Relaxed structures: PbCdS2

In PbCdS2, every Cd atom was replaced by Mg, Zn or Hg. Each began in the structure of PbCdS2, and the atoms and the lattice relaxed within its symmetry.

PbMgS2 (P3m1), unstable to distortion according to a learned potential, relaxed in PBE:
{"group": "P3m1", "cell": {"a": 4.14, "c": 7.789}, "sites": [["Mg", "1a", 0, 0, 0.5018], ["Pb", "1c", "2/3", "1/3", 0.0076], ["S", "1a", 0, 0, 0.8288], ["S", "1c", "2/3", "1/3", 0.4158]]}

PbHgS2 (P3m1), unstable to distortion according to a learned potential, relaxed in PBE:
{"group": "P3m1", "cell": {"a": 4.273, "c": 7.928}, "sites": [["Hg", "1a", 0, 0, 0.4991], ["Pb", "1c", "2/3", "1/3", 0.0054], ["S", "1a", 0, 0, 0.8416], ["S", "1c", "2/3", "1/3", 0.4079]]}

PbHgS2 (P3m1), held on the lattice of PbCdS2, relaxed in PBE:
{"group": "P3m1", "cell": {"a": 4.253, "c": 7.84}, "sites": [["Hg", "1a", 0, 0, 0.4995], ["Pb", "1c", "2/3", "1/3", 0.007], ["S", "1a", 0, 0, 0.8411], ["S", "1c", "2/3", "1/3", 0.4064]]}
